Relaxed structures: YCu4P2

One point defect at a time was put into YCu4P2: P-on-Cu antisite; Y vacancy; Cu-on-Y antisite. The perfect cell has 28 atoms. Its lattice was held, and the atoms relaxed.

YCu4P2 (P42/mnm), relaxed in PBEsol:
{"group": "P4_2/mnm", "cell": {"a": 7.148, "c": 3.748}, "sites": [["Cu", "8i", 0.085, 0.3366, 0.5], ["P", "4f", 0.2136, 0.7864, 0.5], ["Y", "2a", 0, 0, 0]]}

A neutral P-on-Cu antisite in YCu4P2 (P42/mnm), 28-atom cell, relaxed in r2SCAN:
28
Lattice="0 0 7.5546 7.2121 0 3.7773 0 7.2121 3.7773" pbc="T T T"
Cu 2.439 0.617 2.011
Cu 0.579 2.488 1.984
Cu 4.267 1.24 3.777
P 2.086 2.123 3.777
Cu 1.158 4.289 3.777
Cu 2.439 0.617 5.543
Cu 0.579 2.488 5.571
P 1.499 5.764 5.625
P 5.69 1.577 5.658
Y 3.531 3.611 5.705
Y 7.209 0.015 7.555
Cu 4.414 1.17 7.555
P 2.277 1.623 7.555
Cu 6.003 3.093 7.555
P 1.283 3.558 7.555
P 5.052 5.211 7.555
Cu 2.856 5.964 7.555
Y 3.531 3.611 9.404
Cu 6.563 4.872 9.396
Cu 4.762 6.635 9.433
P 5.69 1.577 9.452
P 1.499 5.764 9.484
Y 7.211 0.035 11.332
Cu 6.11 3.066 11.332
P 5.129 5.168 11.332
Cu 3.002 6.072 11.332
Cu 4.762 6.635 13.231
Cu 6.563 4.872 13.268

A neutral P-on-Cu antisite in YCu4P2 (P42/mnm), 28-atom cell, relaxed in PBEsol:
28
Lattice="0 0 7.4962 7.1477 0 3.7481 0 7.1477 3.7481" pbc="T T T"
Cu 0.619 2.425 1.892
Cu 2.432 0.617 1.954
Y 7.131 0.018 3.748
Cu 4.209 1.191 3.748
P 2.065 2.089 3.748
Cu 1.161 4.226 3.748
Cu 2.432 0.617 5.542
P 5.635 1.546 5.618
Cu 0.619 2.425 5.605
Y 3.524 3.585 5.645
P 1.515 5.7 5.574
Y 7.145 0.015 7.496
Cu 4.288 1.163 7.496
P 2.156 1.768 7.496
Cu 5.978 3.008 7.496
P 1.16 3.82 7.496
P 5.043 5.131 7.496
Cu 2.873 5.922 7.496
Y 3.524 3.585 9.347
Cu 6.527 4.78 9.342
P 5.635 1.546 9.374
P 1.515 5.7 9.418
Cu 4.732 6.553 9.365
Cu 5.983 2.993 11.244
P 5.082 5.121 11.244
Cu 2.973 6.045 11.244
Cu 6.527 4.78 13.146
Cu 4.732 6.553 13.124

A neutral Y vacancy in YCu4P2 (P42/mnm), 28-atom cell, relaxed in r2SCAN:
{"group": "Immm", "cell": {"a": 7.555, "b": 10.199, "c": 10.199}, "sites": [["Cu", "8l", 0, 0.126, 0.2869], ["Cu", "8l", 0, 0.3751, 0.2095], ["Cu", "16o", 0.2466, 0.2083, 0.1254], ["P", "4g", 0, 0.2846, 0], ["P", "4h", 0, 0.2179, 0.5], ["P", "8m", 0.2497, 0.5, 0.2828], ["Y", "2b", 0, 0.5, 0.5], ["Y", "4f", 0.249, 0.5, 0]]}

A neutral Y vacancy in YCu4P2 (P42/mnm), 28-atom cell, relaxed in PBEsol:
{"group": "Immm", "cell": {"a": 7.496, "b": 10.108, "c": 10.108}, "sites": [["Cu", "8l", 0, 0.1259, 0.2871], ["Cu", "8l", 0, 0.3751, 0.2099], ["Cu", "16o", 0.2476, 0.2094, 0.1254], ["P", "4g", 0, 0.2834, 0], ["P", "4h", 0, 0.2179, 0.5], ["P", "8m", 0.2497, 0, 0.2164], ["Y", "2b", 0, 0.5, 0.5], ["Y", "4f", 0.2492, 0.5, 0]]}

A neutral Cu-on-Y antisite in YCu4P2 (P42/mnm), 28-atom cell, relaxed in r2SCAN:
{"group": "Imm2", "cell": {"a": 10.199, "b": 10.199, "c": 7.555}, "sites": [["Cu", "2b", 0, 0.5, 0.1325], ["Cu", "8e", 0.125, 0.2102, 0.4946], ["Cu", "8e", 0.1263, 0.2109, 0.9943], ["Cu", "8e", 0.2094, 0.3735, 0.7497], ["Cu", "8e", 0.2097, 0.3746, 0.2437], ["P", "4c", 0.2137, 0, 0.4948], ["P", "4c", 0.2167, 0, 0.9979], ["P", "4d", 0, 0.2831, 0.7462], ["P", "4d", 0, 0.2844, 0.2432], ["Y", "2a", 0, 0, 0.2438], ["Y", "2a", 0, 0, 0.7434], ["Y", "2b", 0, 0.5, 0.5109]]}

A neutral Cu-on-Y antisite in YCu4P2 (P42/mnm), 28-atom cell, relaxed in PBEsol:
{"group": "Imm2", "cell": {"a": 10.108, "b": 10.108, "c": 7.496}, "sites": [["Cu", "2b", 0, 0.5, 0.1281], ["Cu", "8e", 0.125, 0.2104, 0.4952], ["Cu", "8e", 0.1259, 0.2115, 0.9947], ["Cu", "8e", 0.2103, 0.3737, 0.7483], ["Cu", "8e", 0.2106, 0.3746, 0.2448], ["P", "4c", 0.2154, 0, 0.4949], ["P", "4c", 0.2165, 0, 0.9976], ["P", "4d", 0, 0.2839, 0.7468], ["P", "4d", 0, 0.2842, 0.244], ["Y", "2a", 0, 0, 0.2439], ["Y", "2a", 0, 0, 0.744], ["Y", "2b", 0, 0.5, 0.5091]]}
